Relaxed structures: Cs2AgBiBr6

In Cs2AgBiBr6, every Bi atom was replaced by As or In. Each began in the structure of Cs2AgBiBr6, and the atoms and the lattice relaxed within its symmetry.

Cs2AgBiBr6 (Fm-3m), relaxed in optB88-vdW (SIESTA):
{"group": "Fm-3m", "cell": {"a": 11.406}, "sites": [["Ag", "4b", 0, 0, 0.5], ["Bi", "4a", 0, 0, 0], ["Br", "24e", 0, 0, 0.253], ["Cs", "8c", 0.25, 0.25, 0.25]]}

Cs2AgAsBr6 (Fm-3m), unstable to distortion according to a learned potential, relaxed in PBEsol (VASP):
{"group": "Fm-3m", "cell": {"a": 10.805}, "sites": [["Ag", "4b", 0, 0, 0.5], ["As", "4a", 0, 0, 0], ["Br", "24e", 0, 0, 0.2451], ["Cs", "8c", 0.25, 0.25, 0.25]]}

Cs2AgAsBr6 (Fm-3m), unstable to distortion according to a learned potential, relaxed in PBE (GPAW):
{"group": "Fm-3m", "cell": {"a": 11.104}, "sites": [["Ag", "4b", 0, 0, 0.5], ["As", "4a", 0, 0, 0], ["Br", "24e", 0, 0, 0.2425], ["Cs", "8c", 0.25, 0.25, 0.25]]}

Cs2AgAsBr6 (Fm-3m), unstable to distortion according to a learned potential, relaxed in optB88-vdW (SIESTA):
{"group": "Fm-3m", "cell": {"a": 11.05}, "sites": [["Ag", "4b", 0, 0, 0.5], ["As", "4a", 0, 0, 0], ["Br", "24e", 0, 0, 0.245], ["Cs", "8c", 0.25, 0.25, 0.25]]}

Cs2AgInBr6 (Fm-3m), relaxed in PBEsol (VASP):
{"group": "Fm-3m", "cell": {"a": 10.915}, "sites": [["Ag", "4b", 0, 0, 0.5], ["Br", "24e", 0, 0, 0.247], ["Cs", "8c", 0.25, 0.25, 0.25], ["In", "4a", 0, 0, 0]]}

Cs2AgInBr6 (Fm-3m), relaxed in optB88-vdW (SIESTA):
{"group": "Fm-3m", "cell": {"a": 11.142}, "sites": [["Ag", "4b", 0, 0, 0.5], ["Br", "24e", 0, 0, 0.2458], ["Cs", "8c", 0.25, 0.25, 0.25], ["In", "4a", 0, 0, 0]]}

Cs2AgInBr6 (Fm-3m), held on the lattice of Cs2AgBiBr6, relaxed in PBEsol (VASP):
{"group": "Fm-3m", "cell": {"a": 11.188}, "sites": [["Ag", "4b", 0, 0, 0.5], ["Br", "24e", 0, 0, 0.2444], ["Cs", "8c", 0.25, 0.25, 0.25], ["In", "4a", 0, 0, 0]]}

Cs2AgInBr6 (Fm-3m), held on the lattice of Cs2AgBiBr6, relaxed in PBE (GPAW):
{"group": "Fm-3m", "cell": {"a": 11.482}, "sites": [["Ag", "4b", 0, 0, 0.5], ["Br", "24e", 0, 0, 0.2412], ["Cs", "8c", 0.25, 0.25, 0.25], ["In", "4a", 0, 0, 0]]}

Cs2AgInBr6 (Fm-3m), held on the lattice of Cs2AgBiBr6, relaxed in optB88-vdW (SIESTA):
{"group": "Fm-3m", "cell": {"a": 11.407}, "sites": [["Ag", "4b", 0, 0, 0.5], ["Br", "24e", 0, 0, 0.2438], ["Cs", "8c", 0.25, 0.25, 0.25], ["In", "4a", 0, 0, 0]]}
